Relaxed structures: BiRuO3

In BiRuO3, every Ru atom was replaced by Al or Ti. Each began in the structure of BiRuO3, and the atoms and the lattice relaxed within its symmetry.

BiTiO3 (P4mm), spin-polarized, relaxed in rev-vdW-DF2 (VASP):
{"group": "P4mm", "cell": {"a": 3.95, "c": 4.141}, "sites": [["Bi", "1b", 0.5, 0.5, 0.0119], ["O", "1a", 0, 0, 0.8872], ["O", "2c", 0, 0.5, 0.3456], ["Ti", "1a", 0, 0, 0.4517]]}

BiAlO3 (P4mm), held on the lattice of BiRuO3, relaxed in rev-vdW-DF2 (VASP):
{"group": "P4mm", "cell": {"a": 4.068, "c": 3.879}, "sites": [["Al", "1a", 0, 0, 0.4098], ["Bi", "1b", 0.5, 0.5, 0.022], ["O", "1a", 0, 0, 0.8906], ["O", "2c", 0, 0.5, 0.3598]]}
